Relaxed structures: Ru2CoNiSi8

Hydrostatic pressure was applied to Ru2CoNiSi8. The atoms and the lattice relaxed at each pressure.

Ru2CoNiSi8 (R3m), at 4 GPa, relaxed in PBE (VASP):
{"group": "R3m", "cell": {"a": 3.799, "c": 39.647}, "sites": [["Co", "3a", 0, 0, 0.7464], ["Ni", "3a", 0, 0, 0.0033], ["Ru", "3a", 0, 0, 0.2542], ["Ru", "3a", 0, 0, 0.4964], ["Si", "3a", 0, 0, 0.0627], ["Si", "3a", 0, 0, 0.1914], ["Si", "3a", 0, 0, 0.3158], ["Si", "3a", 0, 0, 0.4337], ["Si", "3a", 0, 0, 0.5585], ["Si", "3a", 0, 0, 0.6894], ["Si", "3a", 0, 0, 0.8038], ["Si", "3a", 0, 0, 0.9443]]}

Ru2CoNiSi8 (R3m), at 8 GPa, relaxed in PBE (VASP):
{"group": "R3m", "cell": {"a": 3.77, "c": 39.411}, "sites": [["Co", "3a", 0, 0, 0.7464], ["Ni", "3a", 0, 0, 0.0033], ["Ru", "3a", 0, 0, 0.2542], ["Ru", "3a", 0, 0, 0.4964], ["Si", "3a", 0, 0, 0.0626], ["Si", "3a", 0, 0, 0.1915], ["Si", "3a", 0, 0, 0.3158], ["Si", "3a", 0, 0, 0.4337], ["Si", "3a", 0, 0, 0.5586], ["Si", "3a", 0, 0, 0.6894], ["Si", "3a", 0, 0, 0.8037], ["Si", "3a", 0, 0, 0.9445]]}

Ru2CoNiSi8 (R3m), at 12 GPa, relaxed in PBE (VASP):
{"group": "R3m", "cell": {"a": 3.745, "c": 39.208}, "sites": [["Co", "3a", 0, 0, 0.7463], ["Ni", "3a", 0, 0, 0.0033], ["Ru", "3a", 0, 0, 0.2542], ["Ru", "3a", 0, 0, 0.4964], ["Si", "3a", 0, 0, 0.0625], ["Si", "3a", 0, 0, 0.1915], ["Si", "3a", 0, 0, 0.3158], ["Si", "3a", 0, 0, 0.4337], ["Si", "3a", 0, 0, 0.5586], ["Si", "3a", 0, 0, 0.6894], ["Si", "3a", 0, 0, 0.8036], ["Si", "3a", 0, 0, 0.9447]]}
